Relaxed structures: Te2O3F2

Sheets with different numbers of (001) layers were taken from layered Te2O3F2, stacked as in the bulk. Each sheet stands free in vacuum, and its atoms and in-plane lattice relaxed.

Te2O3F2 (P-1), relaxed in r2SCAN+rVV10 (our DFT code):
{"group": "P-1", "cell": {"a": 5.069, "b": 6.224, "c": 6.82, "alpha": 98.33, "beta": 110.58, "gamma": 92.55}, "sites": [["F", "2i", 0.1764, 0.4606, 0.7079], ["F", "2i", 0.3898, 0.802, 0.5223], ["O", "2i", 0.0102, 0.8728, 0.7044], ["O", "2i", 0.1401, 0.6837, 0.0665], ["O", "2i", 0.3873, 0.1505, 0.07], ["Te", "2i", 0.1191, 0.4025, 0.2151], ["Te", "2i", 0.3639, 0.0281, 0.7551]]}

A sheet of Te2O3F2 (P-1), 1 layer, relaxed in HSE06+D3 (VASP):
14
Lattice="6.2786 -0.0756 0 -0.2017 5.1644 0 0 0 19.1299" pbc="T T F"
F 5.588 3.244 6.565
F 3.064 1.43 7.616
O 5.688 0.82 7.708
Te 0.308 2.512 8.017
Te 3.829 5.052 8.235
O 5.328 3.307 9.14
O 1.922 4.528 9.157
O 4.155 0.56 9.973
O 0.749 1.781 9.99
Te 2.248 0.037 10.895
Te 5.769 2.576 11.113
O 0.389 4.269 11.422
F 3.013 3.658 11.513
F 0.489 1.845 12.565

A sheet of Te2O3F2 (P-1), 1 layer, relaxed in rVV10 (our DFT code):
14
Lattice="6.1891 -0.0221 0 -0.1554 5.1744 0 0 0 19.1299" pbc="T T F"
F 5.573 3.374 6.477
O 5.739 0.854 7.619
F 2.989 1.543 7.559
Te 0.408 2.567 7.976
Te 3.868 5.112 8.195
O 5.219 3.365 9.105
O 1.912 4.49 9.161
O 4.122 0.662 9.969
O 0.814 1.788 10.025
Te 2.165 0.041 10.935
Te 5.626 2.585 11.154
O 0.294 4.299 11.511
F 3.044 3.609 11.571
F 0.46 1.778 12.653

A sheet of Te2O3F2 (P-1), 1 layer, relaxed in r2SCAN+D3(BJ) (our DFT code):
14
Lattice="6.2651 -0.0706 0 -0.1983 5.0761 0 0 0 19.1299" pbc="T T F"
F 5.558 3.16 6.541
O 5.74 0.741 7.704
F 3.126 1.49 7.658
Te 0.327 2.468 8.001
Te 3.831 4.946 8.229
O 5.291 3.239 9.122
O 1.886 4.483 9.145
O 4.181 0.522 9.985
O 0.775 1.766 10.008
Te 2.236 0.059 10.901
Te 5.74 2.538 11.129
O 0.327 4.265 11.426
F 2.94 3.516 11.472
F 0.508 1.845 12.589

A sheet of Te2O3F2 (P-1), 1 layer, relaxed in r2SCAN+rVV10 (our DFT code):
14
Lattice="6.2331 -0.0682 0 -0.1957 5.0388 0 0 0 19.1299" pbc="T T F"
F 5.525 3.135 6.543
O 5.732 0.721 7.707
F 3.124 1.501 7.672
Te 0.338 2.453 8.001
Te 3.817 4.902 8.228
O 5.257 3.214 9.12
O 1.87 4.454 9.144
O 4.167 0.516 9.985
O 0.781 1.757 10.01
Te 2.221 0.068 10.902
Te 5.699 2.517 11.128
O 0.305 4.249 11.423
F 2.914 3.469 11.458
F 0.512 1.836 12.587

A sheet of Te2O3F2 (P-1), 2 layers, relaxed in HSE06+D3 (VASP):
28
Lattice="6.2511 -0.0789 0 -0.2032 5.1982 0 0 0 25.5007" pbc="T T F"
F 5.577 3.21 6.51
F 3.079 1.384 7.518
O 5.701 0.777 7.638
Te 0.34 2.477 7.95
Te 3.831 5.041 8.146
O 5.324 3.26 9.077
O 1.936 4.541 9.061
O 4.174 0.509 9.886
O 0.802 1.772 9.92
Te 2.301 -0.012 10.814
Te 5.783 2.565 11.029
O 0.394 4.285 11.329
F 3.005 3.581 11.351
F 0.651 1.915 12.5
F 4.331 0.738 13.001
F 1.774 4.27 14.15
O 4.385 3.567 14.172
Te 5.451 0.01 14.471
Te 2.681 2.665 14.687
O 4.18 0.881 15.581
O 0.808 2.144 15.615
O 2.843 3.31 16.439
O 5.706 4.512 16.423
Te 0.948 2.811 17.355
Te 4.642 0.176 17.551
O 5.532 1.797 17.862
F 1.903 1.269 17.983
F 5.453 4.562 18.991

A sheet of Te2O3F2 (P-1), 2 layers, relaxed in rVV10 (our DFT code):
28
Lattice="6.1829 -0.0108 0 -0.1459 5.1735 0 0 0 25.5007" pbc="T T F"
F 5.575 3.391 6.504
F 3.012 1.556 7.512
O 5.751 0.861 7.624
Te 0.432 2.559 7.991
Te 3.878 5.12 8.161
O 5.223 3.365 9.122
O 1.911 4.531 9.119
O 4.122 0.668 9.938
O 0.847 1.817 10.028
Te 2.221 0.049 10.911
Te 5.637 2.635 11.146
F 3.011 3.51 11.428
O 0.283 4.355 11.496
F 0.685 1.89 12.65
F 4.272 0.806 12.851
O 4.528 3.514 14.004
F 1.799 4.36 14.073
Te 5.503 0.05 14.354
Te 2.736 2.646 14.59
O 4.11 0.879 15.472
O 0.834 2.028 15.563
O 2.899 3.338 16.382
O 5.771 4.494 16.379
Te 0.933 2.749 17.34
Te 4.525 0.137 17.51
O 5.388 1.824 17.877
F 1.945 1.14 17.988
F 5.419 4.467 18.997

A sheet of Te2O3F2 (P-1), 2 layers, relaxed in r2SCAN+D3(BJ) (our DFT code):
28
Lattice="6.2517 -0.0639 0 -0.1921 5.0912 0 0 0 25.5007" pbc="T T F"
F 5.521 3.185 6.576
O 5.706 0.759 7.728
F 3.095 1.505 7.665
Te 0.312 2.476 8.029
Te 3.799 4.974 8.232
O 5.255 3.261 9.146
O 1.862 4.517 9.153
O 4.15 0.525 9.992
O 0.763 1.8 10.026
Te 2.247 0.055 10.919
Te 5.702 2.58 11.132
F 2.901 3.473 11.42
O 0.297 4.306 11.446
F 0.608 1.935 12.602
F 4.381 0.675 12.899
O 4.5 3.395 14.055
F 1.896 4.227 14.081
Te 5.539 -0.035 14.368
Te 2.741 2.554 14.582
O 4.226 0.81 15.475
O 0.838 2.085 15.509
O 2.935 3.184 16.348
O 5.793 4.375 16.355
Te 0.998 2.727 17.269
Te 4.677 0.133 17.472
F 1.893 1.104 17.836
O 5.534 1.786 17.773
F 5.527 4.452 18.925

A sheet of Te2O3F2 (P-1), 2 layers, relaxed in r2SCAN+rVV10 (our DFT code):
28
Lattice="6.228 -0.0596 0 -0.1882 5.0518 0 0 0 25.5007" pbc="T T F"
F 5.503 3.165 6.588
O 5.707 0.746 7.744
F 3.1 1.523 7.697
Te 0.328 2.464 8.041
Te 3.796 4.933 8.244
O 5.234 3.245 9.154
O 1.855 4.484 9.168
O 4.145 0.522 10.008
O 0.767 1.792 10.04
Te 2.238 0.068 10.934
Te 5.668 2.567 11.143
F 2.884 3.434 11.433
O 0.284 4.29 11.461
F 0.606 1.923 12.614
F 4.365 0.669 12.887
O 4.499 3.354 14.039
F 1.899 4.21 14.068
Te 5.531 -0.034 14.357
Te 2.733 2.525 14.567
O 4.204 0.8 15.461
O 0.826 2.07 15.493
O 2.928 3.16 16.333
O 5.777 4.339 16.347
Te 0.987 2.711 17.256
Te 4.644 0.129 17.459
F 1.871 1.07 17.803
O 5.493 1.787 17.757
F 5.508 4.42 18.912
